Cubic Ba3CaSe4 from first principles

This crystal was modelled from BaSe (Fm-3m) by replacing 25% of the Ba by Ca in an ordered pattern.

Method
The geometry is from r2SCAN (VASP, 520 eV cutoff) under symmetry constraints. Single-point runs followed with G0W0@r2SCAN (VASP). Values from PBEsol (VASP) follow a separate relaxation.

Computing times, on virtual CPUs of a shared AMD EPYC server
Method | k-points | One run
r2SCAN (VASP) | 4×4×4 | not given
PBEsol (VASP) | 4×4×4 | not given
GLLB-SC (GPAW) | 4×4×4 | 3.6 min on 2 CPUs
OFR2 (VASP) | 4×4×4 | not given
HSE06 (VASP) | 2×2×2 | not given
TPSSh (VASP) | 2×2×2 | not given
G0W0@r2SCAN (VASP) | 2×2×2 | not given
evGW0@r2SCAN (VASP) | 2×2×2 | not given
One run is the wall time to compute the 8-atom cell from scratch, at fixed geometry with those k-points, plus any analysis of its bands, orbitals and charges, which differs between methods.

The G0W0@r2SCAN gap is rough, as its basis and k-mesh aren't fully converged.

Structure
The crystal is cubic (Pm-3m). Its primitive cell in extended XYZ format, in Å:
8
Lattice="0 -6.5099 0 -6.5099 0 0 0 0 -6.5099" pbc="T T T"
Se -3.255 -3.255 -3.255
Se 0 -3.255 0
Se -3.255 0 0
Se 0 0 -3.255
Ca 0 0 0
Ba -3.255 0 -3.255
Ba 0 -3.255 -3.255
Ba -3.255 -3.255 0

Stability
At 0 K, PBEsol finds a vibration that is very soft or unstable. Its r2SCAN energy of mixing from BaSe and CaSe in the Fm-3m structure is +74 meV/atom.

Properties
Property | Method and value
Band gap (eV) | r2SCAN gives 2.42, G0W0@r2SCAN gives 3.44, PBEsol gives 1.85
Formation energy (eV/atom) | r2SCAN gives −2.298, PBEsol gives −1.998
Volume per atom (Å³) | r2SCAN gives 34.48, PBEsol gives 33.12
Bulk modulus (GPa) | PBEsol gives 42
Harmonic-mean electron mass (m_e) | r2SCAN gives 0.423, PBEsol gives 0.398
Harmonic-mean hole mass (m_e) | r2SCAN gives 0.50, PBEsol gives 0.43

In r2SCAN the gap is direct in this ordered cell; the valence edge is mainly Se p; the conduction edge is mainly Ba d and Ca d. The self-consistent evGW0@r2SCAN in the program VASP gives a band gap of 3.41 eV.